Relaxed structures: Rh

The outermost plane of Rh on both faces of a (110) film of Rh was replaced by Fe, Ni or Cu. The film has 6 atoms in its cell. They relaxed, at the in-plane lattice that an earlier step gave it.

A (110) film of Rh, about 8 Å thick, relaxed in PBEsol (GPAW):
6
Lattice="2.6725 0 0 0 3.7795 0 0 0 19.6874" pbc="T T F"
Rh 1.336 1.89 6.608
Rh 0 0 7.827
Rh 1.336 1.89 9.163
Rh 0 0 10.524
Rh 1.336 1.89 11.86
Rh 0 0 13.08

A (110) film of Rh, about 8 Å thick, with Fe for the outermost Rh, spin-polarized, relaxed in PBEsol (GPAW):
6
Lattice="2.6725 0 0 0 3.7795 0 0 0 19.4334" pbc="T T F"
Fe 1.336 1.89 6.569
Rh 0 0 7.6
Rh 1.336 1.89 9.052
Rh 0 0 10.381
Rh 1.336 1.89 11.834
Fe 0 0 12.865

A (110) film of Rh, about 8 Å thick, with Ni for the outermost Rh, spin-polarized, relaxed in PBEsol (GPAW):
6
Lattice="2.6725 0 0 0 3.7795 0 0 0 19.4334" pbc="T T F"
Ni 1.336 1.89 6.613
Rh 0 0 7.67
Rh 1.336 1.89 9.059
Rh 0 0 10.375
Rh 1.336 1.89 11.763
Ni 0 0 12.821

A (110) film of Rh, about 8 Å thick, with Cu for the outermost Rh, relaxed in PBEsol (GPAW):
6
Lattice="2.6725 0 0 0 3.7795 0 0 0 19.4334" pbc="T T F"
Cu 1.336 1.89 6.527
Rh 0 0 7.7
Rh 1.336 1.89 9.077
Rh 0 0 10.357
Rh 1.336 1.89 11.734
Cu 0 0 12.906
